Relaxed structures: Nb4O5

Biaxial strain was applied to Nb4O5 in the (110) plane. Positive strain is tensile. The atoms and the rest of the lattice relaxed, so that the only stress is the imposed one.

Nb4O5 (P42/nmc), -0.8% biaxial strain in the (110) plane, relaxed in r2SCAN (VASP):
{"group": "Ccce", "origin": 2, "cell": {"a": 9.344, "b": 9.478, "c": 4.772}, "sites": [["Nb", "16i", 0.1479, 0.1022, 0.4548], ["O", "4a", 0, 0.25, 0.25], ["O", "8e", 0.2123, 0.25, 0.75], ["O", "8f", 0, 0.0355, 0.75]]}

Nb4O5 (P42/nmc), -0.8% biaxial strain in the (110) plane, relaxed in PBEsol (VASP):
{"group": "Ccce", "origin": 2, "cell": {"a": 9.288, "b": 9.425, "c": 4.739}, "sites": [["Nb", "16i", 0.1478, 0.1024, 0.4531], ["O", "4a", 0, 0.25, 0.25], ["O", "8e", 0.2119, 0.25, 0.75], ["O", "8f", 0, 0.0359, 0.75]]}

Nb4O5 (P42/nmc), -1.6% biaxial strain in the (110) plane, relaxed in r2SCAN (VASP):
{"group": "Ccce", "origin": 2, "cell": {"a": 9.268, "b": 9.538, "c": 4.734}, "sites": [["Nb", "16i", 0.1481, 0.1023, 0.4541], ["O", "4a", 0, 0.25, 0.25], ["O", "8e", 0.2108, 0.25, 0.75], ["O", "8f", 0, 0.0347, 0.75]]}

Nb4O5 (P42/nmc), -1.6% biaxial strain in the (110) plane, relaxed in PBEsol (VASP):
{"group": "Ccce", "origin": 2, "cell": {"a": 9.213, "b": 9.488, "c": 4.7}, "sites": [["Nb", "16i", 0.148, 0.1025, 0.4524], ["O", "4a", 0, 0.25, 0.25], ["O", "8e", 0.2104, 0.25, 0.75], ["O", "8f", 0, 0.0352, 0.75]]}

Nb4O5 (P42/nmc), -2.4% biaxial strain in the (110) plane, relaxed in r2SCAN (VASP):
{"group": "Ccce", "origin": 2, "cell": {"a": 9.193, "b": 9.601, "c": 4.695}, "sites": [["Nb", "16i", 0.1482, 0.1025, 0.4535], ["O", "4a", 0, 0.25, 0.25], ["O", "8e", 0.2093, 0.25, 0.75], ["O", "8f", 0, 0.0339, 0.75]]}

Nb4O5 (P42/nmc), -2.4% biaxial strain in the (110) plane, relaxed in PBEsol (VASP):
{"group": "Ccce", "origin": 2, "cell": {"a": 9.138, "b": 9.552, "c": 4.662}, "sites": [["Nb", "16i", 0.1481, 0.1027, 0.4517], ["O", "4a", 0, 0.25, 0.25], ["O", "8e", 0.2088, 0.25, 0.75], ["O", "8f", 0, 0.0345, 0.75]]}

Nb4O5 (P42/nmc), -2.4% biaxial strain in the (110) plane, other dimensions held, relaxed in r2SCAN (VASP):
{"group": "Ccce", "origin": 2, "cell": {"a": 9.193, "b": 9.419, "c": 4.695}, "sites": [["Nb", "16i", 0.1482, 0.1022, 0.4524], ["O", "4a", 0, 0.25, 0.25], ["O", "8e", 0.2098, 0.25, 0.75], ["O", "8f", 0, 0.0365, 0.75]]}

Nb4O5 (P42/nmc), -2.4% biaxial strain in the (110) plane, other dimensions held, relaxed in PBEsol (VASP):
{"group": "Ccce", "origin": 2, "cell": {"a": 9.138, "b": 9.363, "c": 4.662}, "sites": [["Nb", "16i", 0.1481, 0.1023, 0.4506], ["O", "4a", 0, 0.25, 0.25], ["O", "8e", 0.2092, 0.25, 0.75], ["O", "8f", 0, 0.0372, 0.75]]}
